Relaxed structures: Ga4AsSb3

In Ga4AsSb3, every Ga atom was replaced by Al or In. Each began in the structure of Ga4AsSb3, and the atoms and the lattice relaxed within its symmetry.

In4AsSb3 (P3m1), relaxed in PBE (VASP):
{"group": "P3m1", "cell": {"a": 4.605, "c": 15.144}, "sites": [["As", "1a", 0, 0, 0.5618], ["In", "1a", 0, 0, 0.2529], ["In", "1a", 0, 0, 0.7398], ["In", "1c", "2/3", "1/3", 0.5102], ["In", "1c", "2/3", "1/3", 0.9963], ["Sb", "1a", 0, 0, 0.0631], ["Sb", "1c", "2/3", "1/3", 0.3194], ["Sb", "1c", "2/3", "1/3", 0.8068]]}

In4AsSb3 (P3m1), held on the lattice of Ga4AsSb3, relaxed in PBE (VASP):
{"group": "P3m1", "cell": {"a": 4.304, "c": 14.174}, "sites": [["As", "1a", 0, 0, 0.559], ["In", "1a", 0, 0, 0.253], ["In", "1a", 0, 0, 0.7378], ["In", "1c", "2/3", "1/3", 0.512], ["In", "1c", "2/3", "1/3", 0.9956], ["Sb", "1a", 0, 0, 0.0642], ["Sb", "1c", "2/3", "1/3", 0.3217], ["Sb", "1c", "2/3", "1/3", 0.807]]}
